Orthorhombic ZnSnS2 from first principles

ZnSnS2 was modelled from PbS (Fm-3m) by making a 3 + 3 superlattice of Pb and Sn (110) planes, then replacing Pb by Zn.

Method
VASP relaxed the cell in r2SCAN, with PBE PAW potentials (S, Zn, Sn_d), a 450 eV cutoff, Gaussian smearing of 0.1 eV. A copy was also relaxed with PBEsol (VASP) and the machine-learned potential PET-OMat-S.

Computing times, on virtual CPUs of a shared Intel Xeon server
Method | k-points | One run
r2SCAN (VASP) | 8×6×3 | not given
r2SCAN (GPAW) | 8×6×3 | 9.6 min on 8 CPUs
PBEsol (VASP) | 8×6×3 | not given
PET-OMat-S | n/a | under 1 s on 1 CPU
One run is the wall time to compute the 12-atom cell from scratch, at fixed geometry with those k-points, plus any analysis of its bands, orbitals and charges, which differs between methods.

A machine-learned potential finds that this structure, once disturbed, distorts and gains at least 163 meV per atom. The formation energy's elemental references include the S8 molecule. The density of states is a broadened average over interpolated bands, and can be 20% or more from the value at the Fermi level itself.

Structure
data_ZnSnS2
_symmetry_space_group_name_H-M 'Pmmm'
_symmetry_Int_Tables_number 47
_cell_length_a 3.735
_cell_length_b 5.612
_cell_length_c 11.64
_cell_angle_alpha 90
_cell_angle_beta 90
_cell_angle_gamma 90
loop_
_atom_site_label
_atom_site_fract_x
_atom_site_fract_y
_atom_site_fract_z
S1 0 0.5 0.1978
S2 0 0.5 0.5
S3 0.5 0 0
S4 0.5 0 0.3594
Sn1 0 0 0.1847
Zn1 0 0 0.5
Sn2 0.5 0.5 0
Zn2 0.5 0.5 0.3514

Properties
Property | r2SCAN | PBEsol | PET-OMat-S
Formation energy (eV/atom) | −0.466 | −0.443 | −0.410
Volume per atom (Å³) | 20.33 | 19.70 | 20.78
Density of states within 0.4 eV of E_F (states/eV per atom) | 0.10 | 0.14 | n/a

It has no band gap in r2SCAN, and the states at the Fermi level are mainly S p, Sn s and Zn s.

Stability
At 0 K, PET-OMat-S finds it unstable, with imaginary vibration at the zone centre (down to 147i cm⁻¹).